Relaxed structures: CdSbSe2I

One point defect at a time was put into CdSbSe2I: Cd-on-Sb antisite; I vacancy. The perfect cell has 30 atoms. Its lattice was held, and the atoms relaxed.

CdSbSe2I (C2/m), relaxed in r2SCAN:
{"group": "C2/m", "cell": {"a": 13.751, "b": 4.138, "c": 10.452, "beta": 91.64}, "sites": [["Cd", "2a", 0, 0, 0], ["Cd", "2c", 0, 0, 0.5], ["I", "4i", 0.1356, 0.5, 0.42], ["Sb", "4i", 0.2081, 0.5, 0.8232], ["Se", "4i", 0.0821, 0, 0.7626], ["Se", "4i", 0.1431, 0.5, 0.0545]]}

CdSbSe2I (C2/m), relaxed in r2SCAN+rVV10:
{"group": "C2/m", "cell": {"a": 13.576, "b": 4.126, "c": 10.267, "beta": 91.59}, "sites": [["Cd", "2a", 0, 0, 0], ["Cd", "2c", 0, 0, 0.5], ["I", "4i", 0.1379, 0.5, 0.4192], ["Sb", "4i", 0.211, 0.5, 0.8194], ["Se", "4i", 0.0821, 0, 0.7602], ["Se", "4i", 0.1438, 0.5, 0.0554]]}

A neutral Cd-on-Sb antisite in CdSbSe2I (C2/m), 30-atom cell, relaxed in r2SCAN:
30
Lattice="6.8755 -6.2076 -0.0242 -6.8755 -6.2076 0.0242 0.2617 0 -10.4489" pbc="T T T"
Cd 0.217 -8.257 -10.431
Cd 0.217 -4.158 -10.431
Cd 0.261 0 -10.426
Se 2.115 -6.208 -9.884
Se 2.243 -10.413 -9.804
Se 2.243 -2.002 -9.804
Cd -2.639 -6.208 -8.823
Sb 4.246 -8.297 -8.576
Sb 4.246 -4.118 -8.576
Se -1.019 -8.297 -7.968
Se 5.94 -6.208 -7.964
Se -1.019 -4.118 -7.968
I 2.034 -10.365 -6.045
I 2.04 -6.208 -6.045
I 2.034 -2.05 -6.045
Cd 0.116 -8.291 -5.32
Cd 0.116 -4.125 -5.32
Cd -6.741 -6.208 -5.179
I -1.745 -6.208 -4.524
I -1.729 -10.348 -4.323
I -1.729 -2.068 -4.323
Se 1.205 -8.332 -2.469
Se 1.205 -4.083 -2.469
Se -5.636 -6.208 -2.426
Sb 2.828 -6.208 -1.844
Sb -3.913 -8.238 -1.742
Sb -3.913 -4.178 -1.742
Se -1.84 -6.208 -0.826
Se -1.97 -10.361 -0.545
Se -1.97 -2.054 -0.545

A neutral Cd-on-Sb antisite in CdSbSe2I (C2/m), 30-atom cell, relaxed in PBEsol:
30
Lattice="6.7344 -6.178 -0.0058 -6.7344 -6.178 0.0058 0.2297 0 -10.0489" pbc="T T T"
Cd 0.213 -8.221 -10.001
Cd 6.942 -6.178 -10.043
Cd 0.213 -4.135 -10.001
Se 2.18 -10.342 -9.417
Se 2.132 -6.178 -9.449
Se 2.18 -2.014 -9.417
Cd -2.715 -6.178 -8.496
Sb 4.026 -8.263 -8.171
Sb 4.026 -4.093 -8.171
Se -1.066 -8.181 -7.62
Se 5.769 -6.178 -7.607
Se -1.066 -4.175 -7.62
I 2.01 -10.32 -5.84
I 2.04 -6.178 -5.801
I 2.01 -2.036 -5.84
Cd 0.125 -8.253 -5.09
Cd 0.125 -4.103 -5.09
Cd 6.836 -6.178 -5.002
I -1.761 -6.178 -4.261
I -1.771 -10.282 -4.163
I -1.771 -2.074 -4.163
Se 1.19 -8.269 -2.405
Se -5.525 -6.178 -2.39
Se 1.19 -4.087 -2.405
Sb -3.767 -8.236 -1.788
Sb 2.901 -6.178 -1.819
Sb -3.767 -4.12 -1.788
Se -1.761 -6.178 -0.862
Se -1.939 -10.297 -0.551
Se -1.939 -2.059 -0.551

A neutral Cd-on-Sb antisite in CdSbSe2I (C2/m), 30-atom cell, relaxed in r2SCAN+rVV10:
30
Lattice="6.788 -6.1886 -0.0204 -6.788 -6.1886 0.0204 0.2532 0 -10.2641" pbc="T T T"
Cd 7.033 -6.189 -10.274
Cd 0.227 -8.242 -10.23
Cd 0.227 -4.135 -10.23
Se 2.108 -6.189 -9.704
Se 2.213 -10.374 -9.634
Se 2.213 -2.003 -9.634
Cd -2.652 -6.189 -8.605
Sb 4.15 -8.276 -8.391
Sb 4.15 -4.102 -8.391
Se -1.011 -8.259 -7.793
Se 5.858 -6.189 -7.801
Se -1.011 -4.118 -7.793
I 2.032 -10.34 -5.964
I 2.031 -6.189 -5.953
I 2.032 -2.037 -5.964
Cd 0.124 -8.267 -5.192
Cd 0.124 -4.111 -5.192
Cd 6.913 -6.189 -5.131
I -1.763 -6.189 -4.418
I -1.753 -10.315 -4.25
I -1.753 -2.063 -4.25
Se 1.183 -8.303 -2.454
Se 1.183 -4.074 -2.454
Se -5.569 -6.189 -2.419
Sb 2.825 -6.189 -1.859
Sb -3.822 -8.212 -1.762
Sb -3.822 -4.166 -1.762
Se -1.822 -6.189 -0.802
Se -1.949 -10.324 -0.547
Se -1.949 -2.053 -0.547

A neutral I vacancy in CdSbSe2I (C2/m), 30-atom cell, relaxed in r2SCAN:
29
Lattice="6.8755 -6.2076 -0.0242 -6.8755 -6.2076 0.0242 0.2617 0 -10.4489" pbc="T T T"
Cd 7.084 -6.208 -10.46
Cd 0.234 -8.272 -10.412
Cd 0.234 -4.143 -10.412
Se 2.192 -10.358 -9.941
Se 2.177 -6.208 -9.92
Se 2.192 -2.057 -9.941
Sb -2.634 -6.208 -8.659
Sb 4.286 -8.285 -8.572
Sb 4.286 -4.13 -8.572
Se -0.942 -8.276 -7.877
Se 5.956 -6.208 -7.909
Se -0.942 -4.139 -7.877
I 2.222 -10.473 -6.032
I 1.846 -6.208 -5.984
I 2.222 -1.943 -6.032
Cd 0.315 -8.514 -5.297
Cd 6.986 -6.208 -5.272
Cd 0.315 -3.901 -5.297
I -1.728 -10.271 -4.367
I -1.728 -2.144 -4.367
Se 1.116 -8.229 -2.535
Se -5.77 -6.208 -2.505
Se 1.116 -4.186 -2.535
Sb -4.134 -8.274 -1.919
Sb 2.8 -6.208 -1.898
Sb -4.134 -4.142 -1.919
Se -1.877 -6.208 -0.574
Se -1.907 -10.336 -0.5
Se -1.907 -2.079 -0.5

A neutral I vacancy in CdSbSe2I (C2/m), 30-atom cell, relaxed in PBEsol:
29
Lattice="6.7344 -6.178 -0.0058 -6.7344 -6.178 0.0058 0.2297 0 -10.0489" pbc="T T T"
Cd 0.181 -8.219 -10.031
Cd 0.181 -4.137 -10.031
Se 2.13 -10.297 -9.49
Se 2.13 -6.178 -9.477
Se 2.13 -2.059 -9.49
Sb -2.736 -6.178 -8.299
Sb 4.033 -8.242 -8.183
Sb 4.033 -4.114 -8.183
Se -0.979 -8.234 -7.565
Se 5.766 -6.178 -7.587
Se -0.979 -4.122 -7.565
I -4.507 -8.09 -5.776
I 1.901 -6.178 -5.796
I -4.507 -4.266 -5.776
Cd 0.318 -8.468 -5.121
Cd 0.318 -3.888 -5.121
Cd 6.817 -6.178 -5.037
I -1.745 -10.23 -4.174
I -1.745 -2.126 -4.174
Se 1.13 -8.189 -2.456
Se 1.13 -4.167 -2.456
Se -5.601 -6.178 -2.431
Sb -3.917 -8.254 -1.874
Sb -3.917 -4.102 -1.874
Sb 2.893 -6.178 -1.843
Se -1.9 -6.178 -0.635
Se -1.937 -10.285 -0.547
Se -1.937 -2.071 -0.547
Cd 6.659 -6.178 -0.014

A neutral I vacancy in CdSbSe2I (C2/m), 30-atom cell, relaxed in r2SCAN+rVV10:
29
Lattice="6.788 -6.1886 -0.0204 -6.788 -6.1886 0.0204 0.2532 0 -10.2641" pbc="T T T"
Cd 6.976 -6.189 -10.278
Cd 0.221 -8.245 -10.232
Cd 0.221 -4.133 -10.232
Se 2.164 -10.324 -9.746
Se 2.157 -6.189 -9.724
Se 2.164 -2.053 -9.746
Sb -2.65 -6.189 -8.489
Sb 4.173 -8.26 -8.389
Sb 4.173 -4.118 -8.389
Se 5.863 -6.189 -7.759
Se -0.937 -8.251 -7.724
Se -0.937 -4.126 -7.724
I 2.22 -10.447 -5.916
I 1.892 -6.189 -5.908
I 2.22 -1.931 -5.916
Cd 0.314 -8.471 -5.206
Cd 6.887 -6.189 -5.169
Cd 0.314 -3.906 -5.206
I -1.735 -10.246 -4.272
I -1.735 -2.131 -4.272
Se 1.106 -8.195 -2.505
Se -5.689 -6.189 -2.472
Se 1.106 -4.182 -2.505
Sb -4.035 -8.25 -1.911
Sb 2.823 -6.189 -1.884
Sb -4.035 -4.128 -1.911
Se -1.876 -6.189 -0.597
Se -1.914 -10.3 -0.513
Se -1.914 -2.077 -0.513
